Crystal record: ZrWTi2Ge4 (I-4m2)

ZrWTi2Ge4 was derived from ZrWTi2C4 (I-4m2; itself made from TiNbN2 by substitution) by replacing C by Ge.

Method
We optimised the atoms and lattice with plane-wave PBEsol, keeping the symmetry. For comparison we relaxed it with the machine-learned potential PET-MAD-S 1.6 and r2SCAN.

Computing times, on virtual CPUs of a shared Intel Xeon (Granite Rapids) server
Method | k-points | One run
PBEsol | 11×11×11 | 5.6 min on 1 CPU
r2SCAN | 11×11×11 | 2.6 min on 2 CPUs
PET-MAD-S 1.6 | n/a | under 1 s on 1 CPU
One run is the wall time to compute the 8-atom cell from scratch, at fixed geometry with those k-points, plus any analysis of its bands, orbitals and charges, which differs between methods.

The density of states is a broadened average over interpolated bands, and can be 20% or more from the value at the Fermi level itself.

Structure
data_ZrWTi2Ge4
_symmetry_space_group_name_H-M 'I-4m2'
_symmetry_Int_Tables_number 119
_cell_length_a 5.188
_cell_length_b 5.188
_cell_length_c 10.337
_cell_angle_alpha 90
_cell_angle_beta 90
_cell_angle_gamma 90
loop_
_atom_site_label
_atom_site_fract_x
_atom_site_fract_y
_atom_site_fract_z
Ge1 0 0 0.2441
Ge2 0 0.5 0.0017
Ti1 0 0 0
Ti2 0 0.5 0.25
Zr1 0 0 0.5
W1 0.5 0 0.25

Properties
Formation energy (eV/atom): PBEsol gives −0.268, PET-MAD-S 1.6 gives −0.227, r2SCAN gives −0.252
Volume per atom (Å³): PBEsol gives 17.39, PET-MAD-S 1.6 gives 17.67, r2SCAN gives 17.84
Bulk modulus (GPa): PBEsol gives 136
Density of states at E_F (states/eV per atom): PBEsol gives 0.57, r2SCAN gives 0.55
Shear modulus (GPa): PBEsol gives 38
Highest phonon at Γ (cm⁻¹): PBEsol gives 309, PET-MAD-S 1.6 gives 313

It has no band gap in PBEsol, and the states at the Fermi level are mainly Ti d and W d.

Stability
At 0 K, PBEsol finds no imaginary vibration in a supercell of 64 atoms, though PET-MAD-S 1.6 finds it unstable, with imaginary vibration at the zone centre (down to 83i cm⁻¹).